Relaxed structures: MgHfSn2

Films of MgHfSn2 with (10-10) faces were cut to different thicknesses. Each has the bulk's composition, and bare surfaces. The in-plane lattice was held at the bulk's, and all atoms relaxed.

MgHfSn2 (R-3m), relaxed in PBEsol:
{"group": "R-3m", "cell": {"a": 3.302, "c": 28.274}, "sites": [["Hf", "3b", 0, 0, 0.5], ["Mg", "3a", 0, 0, 0], ["Sn", "6c", 0, 0, 0.2499]]}

The (10-10) surface of MgHfSn2 (R-3m), 3.8 Å film, relaxed in r2SCAN:
16
Lattice="28.2589 0 0 0 3.3342 0 0 0 15.8628" pbc="T T F"
Sn 11.027 0 6.275
Sn 15.626 1.667 6.54
Sn 3.638 1.667 6.643
Mg 8.484 1.667 6.658
Hf 23.936 1.667 6.86
Sn 26.318 0 7.672
Mg 17.974 0 7.83
Hf 12.948 1.667 7.829
Hf 5.892 0 8.034
Mg 0.865 1.667 8.032
Sn 20.781 1.667 8.191
Hf 23.162 0 9.003
Mg 10.356 0 9.205
Sn 15.201 0 9.22
Sn 3.213 0 9.323
Sn 7.812 1.667 9.588

The (10-10) surface of MgHfSn2 (R-3m), 3.8 Å film, relaxed in PBEsol:
16
Lattice="28.2744 0 0 0 3.3022 0 0 0 15.8628" pbc="T T F"
Sn 11.015 0 6.294
Sn 15.592 1.651 6.546
Sn 3.688 1.651 6.634
Mg 8.427 1.651 6.619
Hf 23.89 1.651 6.848
Sn 26.273 0 7.662
Hf 12.921 1.651 7.845
Mg 17.967 0 7.87
Hf 5.929 0 8.018
Mg 0.882 1.651 7.993
Sn 20.85 1.651 8.2
Hf 23.234 0 9.014
Mg 10.423 0 9.244
Sn 15.161 0 9.229
Sn 3.258 0 9.317
Sn 7.835 1.651 9.569

The (10-10) surface of MgHfSn2 (R-3m), 4.8 Å film, relaxed in r2SCAN:
20
Lattice="28.2589 0 0 0 3.3342 0 0 0 16.8171" pbc="T T F"
Sn 7.205 1.667 6.026
Hf 4.77 0 6.302
Mg 10.016 1.667 6.278
Sn 2.26 1.667 6.485
Sn 12.397 0 6.593
Sn 25.577 0 7.637
Sn 17.049 1.667 7.725
Hf 23.016 1.667 8.15
Mg 20.172 0 8.155
Mg 0 1.667 8.409
Hf 14.129 1.667 8.409
Mg 8.087 0 8.662
Hf 5.243 1.667 8.667
Sn 11.21 1.667 9.092
Sn 2.682 0 9.18
Sn 15.862 0 10.224
Sn 25.999 1.667 10.332
Hf 23.488 0 10.515
Mg 18.243 1.667 10.539
Sn 21.054 1.667 10.792

The (10-10) surface of MgHfSn2 (R-3m), 4.8 Å film, relaxed in PBEsol:
20
Lattice="28.2744 0 0 0 3.3022 0 0 0 16.8171" pbc="T T F"
Sn 7.2 1.651 6.055
Hf 4.764 0 6.31
Mg 10.026 1.651 6.269
Sn 2.258 1.651 6.502
Sn 12.427 0 6.592
Sn 25.54 0 7.626
Sn 17.05 1.651 7.731
Mg 20.098 0 8.144
Hf 22.984 1.651 8.186
Mg 0 1.651 8.409
Hf 14.137 1.651 8.409
Hf 5.291 1.651 8.631
Mg 8.176 0 8.673
Sn 11.225 1.651 9.086
Sn 2.735 0 9.191
Sn 15.847 0 10.226
Sn 26.017 1.651 10.315
Hf 23.511 0 10.508
Mg 18.249 1.651 10.549
Sn 21.074 1.651 10.762

The (10-10) surface of MgHfSn2 (R-3m), 5.7 Å film, relaxed in r2SCAN:
24
Lattice="28.2589 0 0 0 3.3342 0 0 0 17.7714" pbc="T T F"
Mg 9.749 1.667 6.238
Sn 16.712 1.667 6.55
Sn 2.433 1.667 7.26
Hf 23.704 1.667 7.25
Sn 11.891 0 7.375
Mg 18.967 0 7.39
Sn 26.111 0 7.405
Hf 4.837 0 7.691
Sn 7.253 1.667 7.655
Hf 14.19 1.667 8.109
Sn 21.14 1.667 8.532
Mg 28.23 1.667 8.559
Mg 9.448 0 9.212
Sn 16.539 0 9.239
Hf 23.488 0 9.662
Sn 2.167 0 10.117
Hf 4.582 1.667 10.08
Sn 11.568 1.667 10.366
Mg 18.711 1.667 10.381
Sn 25.787 1.667 10.397
Sn 6.987 0 10.511
Hf 13.975 0 10.521
Sn 20.966 0 11.221
Mg 27.93 0 11.533

The (10-10) surface of MgHfSn2 (R-3m), 5.7 Å film, relaxed in PBEsol:
24
Lattice="28.2744 0 0 0 3.3022 0 0 0 17.7714" pbc="T T F"
Mg 9.749 1.651 6.147
Sn 16.706 1.651 6.563
Sn 2.424 1.651 7.327
Hf 23.734 1.651 7.264
Sn 11.899 0 7.365
Mg 18.975 0 7.396
Sn 26.142 0 7.48
Sn 7.24 1.651 7.577
Hf 4.827 0 7.7
Hf 14.199 1.651 8.117
Sn 21.165 1.651 8.523
Mg 28.261 1.651 8.664
Mg 9.438 0 9.108
Sn 16.534 0 9.249
Hf 23.5 0 9.655
Hf 4.597 1.651 10.071
Sn 2.185 0 10.195
Sn 11.558 1.651 10.291
Sn 7.001 0 10.444
Mg 18.725 1.651 10.376
Sn 25.8 1.651 10.407
Hf 13.965 0 10.507
Sn 20.993 0 11.208
Mg 27.95 0 11.624
